Crystal record: FeCoNi (C2/m)

The starting structure is that of Ni (Fm-3m), with 1/3 of the Ni replaced by Co and 1/3 of the Ni replaced by Fe in one ordered arrangement.

The geometry is from PBEsol (GPAW, 650 eV cutoff) under symmetry constraints. Values from the machine-learned potential PET-OMat-S follow a separate relaxation.

Computing times, on virtual CPUs of a shared server
Method | k-points | One run
PBEsol (GPAW) | 15×9×15 | 22 min on 8 CPUs
PET-OMat-S | n/a | under 1 s on 1 CPU
One run is the wall time to compute the 6-atom cell from scratch, at fixed geometry with those k-points, plus any analysis of its bands, orbitals and charges, which differs between methods.

The density of states is a broadened average over interpolated bands, and can be 20% or more from the value at the Fermi level itself. Bulk FeCoNi was computed with parallel spins. At its relaxed geometry under PBEsol, one antiparallel start ends about 25 meV per magnetic atom higher, and no other order was tried.

Monoclinic, C2/m (No. 12), with a = 12.830 Å, b = 2.485 Å, c = 4.292 Å, β = 109.3°
Fe 4i (0.1644, 0, 0.007)
Co 2b (0, 1/2, 0), 2c (0, 0, 1/2)
Ni 4i (0.3336, 0, 0.494)

Property | Method and value
Formation energy (eV/atom) | PBEsol gives −0.003, PET-OMat-S gives −0.012
Spin moment per atom (μB) | PBEsol gives 1.60
Volume per atom (Å³) | PBEsol gives 10.76, PET-OMat-S gives 11.10
Bulk modulus (GPa) | PET-OMat-S gives 169
Density of states at E_F (states/eV per atom) | PBEsol gives 0.86

It has no band gap in PBEsol, and the states at the Fermi level are mainly Co d, Fe d and Ni d.

A sample of this composition has been made, with a cell that fits Fm-3m (quoted by Kitagawa, 2022).

At 0 K, PET-OMat-S finds no imaginary vibration in a supercell of 48 atoms.